Relaxed structures: In4P3As

Shear strain was applied to In4P3As between [1-100] and [0001]. The strain is the decrease of the right angle between them, in hundredths of a radian. Indices refer to the conventional cell of the ordered crystal (R3m). On the cubic axes of the simpler crystal in which P and As aren't told apart, [0001] is of the type <111> and [1-100] is of the type <211>. Only the atoms relaxed in the strained cells.

In4P3As (R3m), +1.12% shear strain between [1-100] and [0001], relaxed in PBEsol (VASP):
{"group": "Cm", "cell": {"a": 7.264, "b": 4.194, "c": 13.885, "beta": 99.4}, "sites": [["As", "2a", 0.4371, 0.5, 0.8134], ["In", "2a", 0.0025, 0, 0.0054], ["In", "2a", 0.2485, 0, 0.7445], ["In", "2a", 0.2511, 0.5, 0.2518], ["In", "2a", 0.4998, 0, 0.4983], ["P", "2a", 0.1857, 0, 0.5587], ["P", "2a", 0.1884, 0.5, 0.0657], ["P", "2a", 0.437, 0, 0.3122]]}

In4P3As (R3m), +2.25% shear strain between [1-100] and [0001], relaxed in PBEsol (VASP):
{"group": "Cm", "cell": {"a": 7.265, "b": 4.194, "c": 13.858, "beta": 98.77}, "sites": [["As", "2a", 0.4362, 0.5, 0.8134], ["In", "2a", 0.0001, 0.5, 0.4983], ["In", "2a", 0.0033, 0, 0.0054], ["In", "2a", 0.2485, 0, 0.7445], ["In", "2a", 0.2517, 0.5, 0.2518], ["P", "2a", 0.1852, 0, 0.5587], ["P", "2a", 0.1884, 0.5, 0.0657], ["P", "2a", 0.4367, 0, 0.3122]]}

In4P3As (R3m), +3.38% shear strain between [1-100] and [0001], relaxed in PBEsol (VASP):
{"group": "Cm", "cell": {"a": 7.265, "b": 4.194, "c": 13.832, "beta": 98.14}, "sites": [["As", "2a", 0.4353, 0.5, 0.8135], ["In", "2a", 0.0004, 0.5, 0.4983], ["In", "2a", 0.0041, 0, 0.0053], ["In", "2a", 0.2487, 0, 0.7445], ["In", "2a", 0.2522, 0.5, 0.2518], ["P", "2a", 0.1846, 0, 0.5587], ["P", "2a", 0.1883, 0.5, 0.0657], ["P", "2a", 0.4364, 0, 0.3122]]}
